Relaxed structures: CsPbBr3

In CsPbBr3, every Cs atom was replaced by K or Rb. Each began in the structure of CsPbBr3, and the atoms and the lattice relaxed within its symmetry.

KPbBr3 (Pm-3m), unstable to distortion according to a learned potential, relaxed in r2SCAN (VASP):
{"group": "Pm-3m", "cell": {"a": 5.919}, "sites": [["Br", "3c", 0, 0.5, 0.5], ["K", "1a", 0, 0, 0], ["Pb", "1b", 0.5, 0.5, 0.5]]}

RbPbBr3 (Pm-3m), unstable to distortion according to a learned potential, relaxed in r2SCAN (VASP):
{"group": "Pm-3m", "cell": {"a": 5.927}, "sites": [["Br", "3c", 0, 0.5, 0.5], ["Pb", "1b", 0.5, 0.5, 0.5], ["Rb", "1a", 0, 0, 0]]}

RbPbBr3 (Pm-3m), held on the lattice of CsPbBr3, relaxed in r2SCAN (VASP):
{"group": "Pm-3m", "cell": {"a": 5.944}, "sites": [["Br", "3c", 0, 0.5, 0.5], ["Pb", "1b", 0.5, 0.5, 0.5], ["Rb", "1a", 0, 0, 0]]}
